Relaxed structures: CsMg4Bi3

One point defect at a time was put into CsMg4Bi3: Cs vacancy; Bi vacancy (4-fold site); O interstitial. The perfect cell has 32 atoms. Its lattice was held, and the atoms relaxed.

CsMg4Bi3 (P4/mmm), relaxed in optPBE-vdW (VASP):
{"group": "P4/mmm", "cell": {"a": 4.849, "c": 11.698}, "sites": [["Bi", "1b", 0, 0, 0.5], ["Bi", "2h", 0.5, 0.5, 0.1988], ["Cs", "1a", 0, 0, 0], ["Mg", "4i", 0, 0.5, 0.3387]]}

CsMg4Bi3 (P4/mmm), relaxed in LDA (CP2K):
{"group": "P4/mmm", "cell": {"a": 4.769, "c": 11.301}, "sites": [["Bi", "1b", 0, 0, 0.5], ["Bi", "2h", 0.5, 0.5, 0.1917], ["Cs", "1a", 0, 0, 0], ["Mg", "4i", 0, 0.5, 0.3356]]}

A neutral Cs vacancy in CsMg4Bi3 (P4/mmm), 32-atom cell, relaxed in r2SCAN (our DFT code):
{"group": "I4/mmm", "cell": {"a": 9.645, "c": 23.355}, "sites": [["Bi", "4d", 0, 0.5, 0.25], ["Bi", "4e", 0, 0, 0.2471], ["Bi", "16m", 0.2478, 0.2478, 0.399], ["Cs", "2b", 0, 0, 0.5], ["Cs", "4c", 0, 0.5, 0], ["Mg", "16n", 0, 0.2478, 0.3286], ["Mg", "16n", 0, 0.2506, 0.168]]}

A neutral Cs vacancy in CsMg4Bi3 (P4/mmm), 32-atom cell, relaxed in PBEsol (our DFT code):
{"group": "I4/mmm", "cell": {"a": 9.595, "c": 22.874}, "sites": [["Bi", "4d", 0, 0.5, 0.25], ["Bi", "4e", 0, 0, 0.2473], ["Bi", "16m", 0.2481, 0.2481, 0.4035], ["Cs", "2b", 0, 0, 0.5], ["Cs", "4c", 0, 0.5, 0], ["Mg", "16n", 0, 0.2477, 0.3306], ["Mg", "16n", 0, 0.2506, 0.1665]]}

A neutral Cs vacancy in CsMg4Bi3 (P4/mmm), 32-atom cell, relaxed in optPBE-vdW (VASP):
{"group": "I4/mmm", "cell": {"a": 9.697, "c": 23.396}, "sites": [["Bi", "4d", 0, 0.5, 0.25], ["Bi", "4e", 0, 0, 0.2476], ["Bi", "16m", 0.2486, 0.2486, 0.4012], ["Cs", "2b", 0, 0, 0.5], ["Cs", "4c", 0, 0.5, 0], ["Mg", "16n", 0, 0.2479, 0.3299], ["Mg", "16n", 0, 0.2503, 0.1675]]}

A neutral Bi vacancy (4-fold site) in CsMg4Bi3 (P4/mmm), 32-atom cell, spin-polarized, relaxed in r2SCAN (our DFT code):
{"group": "I4mm", "cell": {"a": 9.645, "c": 23.355}, "sites": [["Bi", "2a", 0, 0, 0.151], ["Bi", "2a", 0, 0, 0.6483], ["Bi", "2a", 0, 0, 0.8534], ["Bi", "4b", 0, 0.5, 0.1496], ["Bi", "4b", 0, 0.5, 0.3517], ["Bi", "8c", 0.2495, 0.2495, 0.5005], ["Cs", "8c", 0.2445, 0.2445, 0.7492], ["Mg", "8d", 0, 0.2364, 0.4173], ["Mg", "8d", 0, 0.2501, 0.0812], ["Mg", "8d", 0, 0.2509, 0.5798], ["Mg", "8d", 0, 0.2515, 0.9214]]}

A neutral Bi vacancy (4-fold site) in CsMg4Bi3 (P4/mmm), 32-atom cell, spin-polarized, relaxed in PBEsol (our DFT code):
{"group": "I4mm", "cell": {"a": 9.595, "c": 22.874}, "sites": [["Bi", "2a", 0, 0, 0.1548], ["Bi", "2a", 0, 0, 0.6524], ["Bi", "2a", 0, 0, 0.8492], ["Bi", "4b", 0, 0.5, 0.1538], ["Bi", "4b", 0, 0.5, 0.3477], ["Bi", "8c", 0.2493, 0.2493, 0.5003], ["Cs", "8c", 0.2449, 0.2449, 0.7489], ["Mg", "8d", 0, 0.2361, 0.4154], ["Mg", "8d", 0, 0.2503, 0.0825], ["Mg", "8d", 0, 0.2509, 0.5814], ["Mg", "8d", 0, 0.2515, 0.9199]]}

A neutral Bi vacancy (4-fold site) in CsMg4Bi3 (P4/mmm), 32-atom cell, spin-polarized, relaxed in optPBE-vdW (VASP):
{"group": "I4mm", "cell": {"a": 9.697, "c": 23.396}, "sites": [["Bi", "2a", 0, 0, 0.1526], ["Bi", "2a", 0, 0, 0.6505], ["Bi", "2a", 0, 0, 0.8518], ["Bi", "4b", 0, 0.5, 0.1516], ["Bi", "4b", 0, 0.5, 0.35], ["Bi", "8c", 0.2491, 0.2491, 0.5004], ["Cs", "8c", 0.2455, 0.2455, 0.7494], ["Mg", "8d", 0, 0.2344, 0.4156], ["Mg", "8d", 0, 0.2508, 0.0816], ["Mg", "8d", 0, 0.2508, 0.5807], ["Mg", "8d", 0, 0.2516, 0.921]]}

A neutral O interstitial in CsMg4Bi3 (P4/mmm), 32-atom cell, relaxed in r2SCAN (our DFT code):
33
Lattice="0 9.6454 0 -9.6454 0 0 4.8227 4.8227 11.6775" pbc="T T T"
Cs -4.852 4.801 0.012
Bi -2.353 7.299 2.283
Bi -2.64 2.347 2.423
Bi -7.28 2.372 2.379
Bi -7.3 7.009 2.433
Mg -2.324 4.807 3.761
Mg -4.841 7.33 3.773
Mg -0.096 2.362 3.894
Mg -7.288 9.557 3.897
Mg -0.03 7.193 4.028
Mg -2.458 9.624 4.026
Mg -5.04 2.493 4.255
Mg -7.166 4.609 4.258
O -5.925 3.737 5.828
Bi -0.07 4.762 5.828
Bi -4.273 5.37 5.828
Bi -4.887 9.594 5.828
Bi -0.026 9.626 5.828
Mg 2.48 4.609 7.398
Mg -5.04 12.139 7.401
Mg -0.03 7.193 7.628
Mg -2.458 9.624 7.63
Mg 2.357 9.557 7.759
Mg -0.096 12.008 7.762
Mg -2.324 4.807 7.895
Mg -4.841 7.33 7.883
Bi 2.345 7.009 9.223
Bi -2.64 11.993 9.234
Bi 2.365 12.018 9.277
Bi -2.354 7.299 9.373
Cs 4.794 14.446 11.644
Cs 4.747 9.575 11.666
Cs -0.076 14.397 11.668

A neutral O interstitial in CsMg4Bi3 (P4/mmm), 32-atom cell, relaxed in PBEsol (our DFT code):
33
Lattice="0 9.5951 0 -9.5951 0 0 4.7975 4.7975 11.4368" pbc="T T T"
Cs -4.814 4.788 0.012
Bi -2.333 7.271 2.131
Bi -7.229 2.374 2.234
Bi -2.637 2.312 2.269
Bi -7.278 6.961 2.288
Mg -2.315 4.776 3.615
Mg -4.816 7.289 3.644
Mg -0.095 2.351 3.76
Mg -7.247 9.51 3.765
Mg -0.037 7.158 3.924
Mg -2.442 9.567 3.922
Mg -4.997 2.492 4.138
Mg -7.125 4.599 4.144
O -5.906 3.715 5.708
Bi -0.095 4.729 5.708
Bi -4.236 5.341 5.708
Bi -4.868 9.533 5.708
Bi -0.009 9.594 5.708
Mg 2.47 4.599 7.272
Mg -4.997 12.087 7.277
Mg -0.037 7.158 7.492
Mg -2.442 9.567 7.493
Mg 2.348 9.51 7.651
Mg -0.095 11.946 7.655
Mg -2.315 4.776 7.8
Mg -4.816 7.289 7.772
Bi 2.318 6.961 9.127
Bi -2.637 11.907 9.147
Bi 2.366 11.969 9.181
Bi -2.333 7.271 9.285
Cs 4.781 4.788 11.403
Cs 4.706 9.508 11.424
Cs -0.091 14.306 11.428

A neutral O interstitial in CsMg4Bi3 (P4/mmm), 32-atom cell, relaxed in optPBE-vdW (VASP):
33
Lattice="0 9.6971 0 -9.6971 0 0 4.8485 4.8485 11.698" pbc="T T T"
Cs -4.869 4.834 0.008
Bi -2.357 7.346 2.232
Bi -7.318 2.386 2.342
Bi -2.672 2.354 2.387
Bi -7.348 7.031 2.39
Mg -2.332 4.835 3.739
Mg -4.867 7.372 3.742
Mg -0.102 2.379 3.873
Mg -7.324 9.602 3.874
Mg -0.033 7.238 4.027
Mg -2.465 9.671 4.027
Mg -5.069 2.508 4.26
Mg -7.198 4.634 4.261
O -5.959 3.748 5.838
Bi -0.072 4.79 5.838
Bi -4.27 5.431 5.838
Bi -4.913 9.635 5.838
Bi -0.014 9.69 5.838
Mg 2.499 4.634 7.416
Mg -5.069 12.205 7.416
Mg -0.033 7.238 7.649
Mg -2.465 9.671 7.65
Mg 2.373 9.602 7.803
Mg -0.102 12.076 7.804
Mg -2.332 4.835 7.938
Mg -4.867 7.372 7.935
Bi 2.349 7.031 9.286
Bi -2.672 12.051 9.289
Bi 2.379 12.083 9.334
Bi -2.357 7.346 9.444
Cs 4.756 9.611 11.687
Cs -0.092 14.46 11.687
Cs 4.828 14.531 11.669

A neutral O interstitial in CsMg4Bi3 (P4/mmm), 32-atom cell, relaxed in LDA (CP2K):
33
Lattice="0 9.537 0 -9.537 0 0 4.7685 4.7685 11.3009" pbc="T T T"
Cs -4.787 4.762 0.004
Bi -2.316 7.223 2.072
Bi -2.623 2.305 2.225
Bi -7.188 2.355 2.177
Bi -7.243 6.924 2.213
Mg -2.306 4.752 3.581
Mg -4.792 7.242 3.555
Mg -0.088 2.339 3.701
Mg -7.2 9.453 3.7
Mg -0.036 7.109 3.86
Mg -2.429 9.5 3.864
Mg -4.966 2.455 4.066
Mg -7.086 4.579 4.064
O -5.834 3.708 5.64
Bi -0.069 4.704 5.64
Bi -4.221 5.347 5.64
Bi -4.839 9.466 5.64
Bi -0.005 9.532 5.64
Mg 2.451 4.579 7.216
Mg -4.966 11.992 7.214
Mg -0.036 7.109 7.42
Mg -2.429 9.5 7.416
Mg 2.337 9.453 7.58
Mg -0.088 11.876 7.579
Mg -2.306 4.752 7.699
Mg -4.792 7.242 7.725
Bi 2.294 6.924 9.067
Bi -2.623 11.842 9.055
Bi 2.349 11.893 9.103
Bi -2.316 7.223 9.208
Cs 4.75 4.762 11.276
Cs 4.667 9.448 11.292
Cs -0.102 14.216 11.289
